Relaxed structures: Ga2AlSb3

One point defect at a time was put into strained Ga2AlSb3: Al vacancy; Sb vacancy (next to 4 Ga). The perfect cell has 30 atoms. Its lattice was held, and the atoms relaxed.

Ga2AlSb3 (I-4m2), under -1% of biaxial strain in the (001) plane, relaxed in PBEsol (VASP):
{"group": "I-4m2", "cell": {"a": 4.3, "c": 18.507}, "sites": [["Al", "2a", 0, 0, 0], ["Ga", "4e", 0, 0, 0.3327], ["Sb", "2c", 0, 0.5, 0.25], ["Sb", "4f", 0, 0.5, 0.5842]]}

A neutral Al vacancy in Ga2AlSb3 (I-4m2), under -1% of biaxial strain in the (001) plane, 30-atom cell, spin-polarized, relaxed in PBEsol (VASP):
{"group": "I-4", "cell": {"a": 9.615, "c": 18.507}, "sites": [["Al", "8g", 0.1147, 0.3042, 0.502], ["Ga", "4e", 0, 0, 0.3333], ["Ga", "8g", 0.0934, 0.2959, 0.8349], ["Ga", "8g", 0.0976, 0.2934, 0.1646], ["Sb", "2d", 0, 0.5, 0.75], ["Sb", "4f", 0, 0.5, 0.0836], ["Sb", "8g", 0.0842, 0.8336, 0.9237], ["Sb", "8g", 0.0958, 0.7948, 0.5838], ["Sb", "8g", 0.1038, 0.7987, 0.2513]]}

A neutral Sb vacancy (next to 4 Ga) in Ga2AlSb3 (I-4m2), under -1% of biaxial strain in the (001) plane, 30-atom cell, spin-polarized, relaxed in PBEsol (VASP):
{"group": "I-4", "cell": {"a": 9.615, "c": 18.507}, "sites": [["Al", "2a", 0, 0, 0], ["Al", "8g", 0.1074, 0.2976, 0.4981], ["Ga", "4e", 0, 0, 0.3318], ["Ga", "8g", 0.0858, 0.3362, 0.8215], ["Ga", "8g", 0.0955, 0.2966, 0.1665], ["Sb", "4f", 0, 0.5, 0.084], ["Sb", "8g", 0.0923, 0.7947, 0.5866], ["Sb", "8g", 0.0934, 0.7956, 0.9126], ["Sb", "8g", 0.1135, 0.8024, 0.2488]]}
